Relaxed structures: Y3AsS2

One point defect at a time was put into Y3AsS2: S vacancy; S interstitial; B interstitial. The perfect cell has 30 atoms. Its lattice was held, and the atoms relaxed.

A neutral S vacancy in Y3AsS2 (Immm), 30-atom cell, relaxed in r2SCAN:
29
Lattice="-5.9856 2.8165 5.9588 5.9856 -2.8165 5.9588 7.9809 5.6331 0" pbc="T T T"
S 1.983 0.004 1.985
Y 1.996 2.825 1.997
Y 5.972 2.86 2.016
S 5.98 5.627 1.985
Y 3.974 -0.008 3.958
S 0 2.817 3.98
S 3.977 2.814 3.982
S 7.982 2.821 3.971
Y 3.99 5.633 3.99
Y 7.983 5.619 3.969
As 5.986 0 5.943
Y -2.034 2.812 5.938
Y 2.034 2.821 5.938
Y 5.974 2.824 5.946
Y 9.976 2.817 5.935
Y 2.007 8.442 5.946
As 2 0.008 5.955
As -2 5.625 5.955
As 1.981 5.63 5.974
As 6 5.636 5.974
S 4.003 2.812 7.944
S 7.987 2.822 7.944
Y 3.99 -0.008 7.955
Y 3.99 5.633 7.953
Y 7.995 5.59 7.975
S 2.009 0.003 9.941
Y 2.011 2.824 9.917
Y 5.983 2.831 9.928
S 5.985 5.628 9.93

A neutral S vacancy in Y3AsS2 (Immm), 30-atom cell, relaxed in PBEsol:
29
Lattice="-5.913 2.7829 5.8812 5.913 -2.7829 5.8812 7.884 5.5658 0" pbc="T T T"
S 1.966 0.004 1.953
Y 1.971 2.793 1.99
Y 5.899 2.846 2.005
S 5.907 5.562 1.952
Y 3.921 -0.008 3.901
S 0 2.783 3.938
S 3.931 2.777 3.935
S 7.883 2.784 3.923
Y 3.942 5.566 3.919
Y 7.885 5.552 3.898
As 1.974 0.01 5.879
As 5.913 0 5.865
Y -2.015 2.778 5.851
Y 2.015 2.788 5.851
Y 5.902 2.79 5.87
Y 9.855 2.783 5.858
As -1.974 5.556 5.879
As 1.956 5.562 5.898
As 5.928 5.57 5.898
Y 1.982 8.341 5.87
S 3.947 2.779 7.834
S 7.89 2.787 7.834
Y 3.942 -0.01 7.871
Y 7.898 5.503 7.886
Y 3.942 5.566 7.866
S 1.982 0.006 9.817
Y 1.992 2.791 9.782
Y 5.912 2.796 9.779
S 5.914 5.564 9.804

A neutral S interstitial in Y3AsS2 (Immm), 30-atom cell, relaxed in r2SCAN:
31
Lattice="-5.9856 2.8165 5.9588 5.9856 -2.8165 5.9588 7.9809 5.6331 0" pbc="T T T"
S 2.006 -0.06 1.905
Y 1.962 2.719 1.938
Y 6.01 2.725 1.935
S 6.28 5.38 1.9
Y 4.026 -0.047 3.848
S 3.978 2.738 3.884
S -0.035 2.775 3.909
S 7.989 2.793 3.915
Y 7.996 5.587 3.908
Y 3.997 5.437 3.968
As 2.031 0.107 5.684
Y 10.002 2.782 5.791
As 5.958 -0.051 5.893
Y -1.953 2.795 5.93
Y 1.976 2.799 5.892
Y 5.93 2.762 5.856
As 1.998 5.586 5.879
As 5.992 5.591 5.895
Y -0.018 0.011 7.868
Y 3.983 0.035 7.896
S 7.637 2.562 7.885
S 0.036 2.769 7.884
S 3.96 2.796 7.883
S 9.963 4.12 7.922
Y 3.991 5.598 7.884
S 6.012 5.584 9.845
Y 5.929 2.771 9.907
Y 1.994 2.858 9.888
S 2.049 0.216 10.115
Y 8.022 5.586 11.829
As 3.977 2.804 11.904

A neutral S interstitial in Y3AsS2 (Immm), 30-atom cell, relaxed in PBEsol:
31
Lattice="-5.913 2.7829 5.8812 5.913 -2.7829 5.8812 7.884 5.5658 0" pbc="T T T"
S 1.976 -0.06 1.877
Y 1.946 2.682 1.932
Y 5.926 2.693 1.928
S 6.157 5.326 1.879
Y 3.971 -0.051 3.791
S 3.931 2.706 3.847
Y 7.899 5.517 3.842
S -0.018 2.743 3.873
S 7.884 2.754 3.86
Y 3.941 5.393 3.89
As 2.003 0.096 5.624
Y 9.862 2.723 5.71
As 5.897 -0.048 5.815
Y 5.872 2.732 5.784
Y -1.936 2.75 5.849
Y 1.964 2.763 5.819
As 1.969 5.52 5.811
As 5.914 5.522 5.816
Y -0.04 0.025 7.792
Y 3.97 0.056 7.816
S 7.601 2.545 7.779
S 0.031 2.741 7.773
S 3.927 2.77 7.774
S 9.853 4.115 7.781
Y 3.94 5.533 7.798
Y 1.973 2.806 9.735
S 5.928 5.517 9.729
Y 5.867 2.739 9.759
S 2.011 0.176 9.974
As 3.928 2.75 11.74
Y 7.911 5.521 11.685

A neutral B interstitial in Y3AsS2 (Immm), 30-atom cell, relaxed in r2SCAN:
31
Lattice="-5.9856 2.8165 5.9588 5.9856 -2.8165 5.9588 7.9809 5.6331 0" pbc="T T T"
S 1.903 -0.005 1.896
Y 1.956 2.811 1.984
Y 5.976 2.77 2
S 5.994 5.489 2.191
Y 3.987 -0.034 3.714
S 0.054 2.789 4.031
S 3.985 2.793 3.966
S 8.019 2.795 4.004
Y 3.974 5.609 3.996
Y 8.033 5.606 4.002
B 3.994 -0.901 5.959
As 2.141 0.041 5.959
As 5.858 0.046 5.959
As 9.958 0.004 5.959
Y -1.983 2.801 5.959
Y 2.004 2.842 5.959
Y 6.011 2.837 5.959
Y 10.199 2.857 5.959
Y 13.73 2.868 5.959
As 5.999 5.622 5.959
As 1.97 5.653 5.959
S 0.054 2.789 7.886
S 8.019 2.795 7.913
Y 3.974 5.609 7.922
Y 8.033 5.606 7.916
S 3.985 2.793 7.952
Y 3.987 -0.034 8.203
S 5.994 5.489 9.727
Y 1.956 2.811 9.934
Y 5.976 2.77 9.917
S 1.903 -0.005 10.022

A neutral B interstitial in Y3AsS2 (Immm), 30-atom cell, relaxed in PBEsol:
31
Lattice="-5.913 2.7829 5.8812 5.913 -2.7829 5.8812 7.884 5.5658 0" pbc="T T T"
S 1.878 -0.005 1.86
Y 5.907 2.745 1.994
Y 1.938 2.775 1.979
S 5.92 5.442 2.139
Y 3.938 -0.031 3.637
S 3.939 2.757 3.918
Y 3.925 5.543 3.921
Y 7.93 5.535 3.926
S 0.058 2.758 3.989
S 7.918 2.76 3.96
B 3.943 -0.906 5.881
As 2.118 0.038 5.881
As 5.78 0.038 5.881
As 9.838 0.003 5.881
Y -1.959 2.771 5.881
Y 1.992 2.814 5.881
Y 5.93 2.804 5.881
Y 10.049 2.811 5.881
Y 13.58 2.82 5.881
As 1.95 5.585 5.881
As 5.926 5.558 5.881
S 0.058 2.758 7.773
S 3.939 2.757 7.845
S 7.918 2.76 7.802
Y 3.925 5.543 7.841
Y 7.93 5.535 7.837
Y 3.938 -0.031 8.126
S 5.92 5.442 9.623
Y 5.907 2.745 9.769
Y 1.938 2.775 9.783
S 1.878 -0.005 9.903
